Trigonal Sr2LaFeO6 from first principles

The starting structure is that of Ba2LaRuO6 (R-3), with Ru replaced by Fe and Ba replaced by Sr.

Method
Quantum ESPRESSO relaxed the cell in PBE, with GBRV 1.5 ultrasoft PBE pseudopotentials, cutoffs of 40 Ry for the orbitals and 320 Ry for the density, and Gaussian smearing of 0.02 eV. That geometry also served for PW91+U (VASP; U = 4 eV on Fe d). A copy was also relaxed with the machine-learned potential PET-OMat-S.

Computing times, on virtual CPUs of a shared server
Method | k-points | One run
PBE (Quantum ESPRESSO) | 5×5×5 | 3.1 min on 4 CPUs
PW91+U (VASP) | 5×5×5 | not given
MS2 (VASP) | 5×5×5 | not given
PET-OMat-S | n/a | under 1 s on 1 CPU
One run is the wall time to compute the 10-atom cell from scratch, at fixed geometry with those k-points, plus any analysis of its bands, orbitals and charges, which differs between methods.

The spins were started parallel, and another order may lie lower.

Structure
The crystal is trigonal (R-3). Its primitive cell in POSCAR format:
Sr2LaFeO6
1.0
0 3.4374 -4.6421
2.9769 -1.7187 -4.6421
-2.9769 -1.7187 -4.6421
O Fe Sr La
6 1 2 1
Direct
0.649 0.7943 0.2908
0.2908 0.649 0.7943
0.7943 0.2908 0.649
0.351 0.2057 0.7092
0.2057 0.7092 0.351
0.7092 0.351 0.2057
0.5 0.5 0.5
0.7391 0.7391 0.7391
0.2609 0.2609 0.2609
0 0 0

Properties
Band gap (eV): PBE gives 0.70, PW91+U gives 0.84
Formation energy (eV/atom): PBE gives −2.389
Spin moment per atom (μB): PBE gives 0.30, PW91+U gives 0.30
Volume per atom (Å³): PBE gives 14.25, PET-OMat-S gives 14.39
Harmonic-mean electron mass (m_e): PBE gives 1.048

In PBE the valence edge is mainly O p; the conduction edge is mainly Fe d. In VASP, PBE gives a band gap of 0.60 eV.

Stability
At 0 K, PET-OMat-S finds it unstable against strain.